Relaxed structures: InS

A second layer was laid on a sheet of InS, in different stackings. The atoms and the in-plane lattice relaxed, and the threefold axis kept the layers from sliding.

A sheet of InS, two layers, parallel, S over a hollow, relaxed in PBE+D3(BJ) (GPAW):
8
Lattice="3.8639 0 0 -1.9319 3.3462 0 0 0 26.3951" pbc="T T F"
S 0 0 6.582
In 1.932 1.115 7.778
In 1.932 1.115 10.567
S 0 0 11.756
S 0 2.231 14.639
In 0 0 15.828
In 0 0 18.617
S 0 2.231 19.813
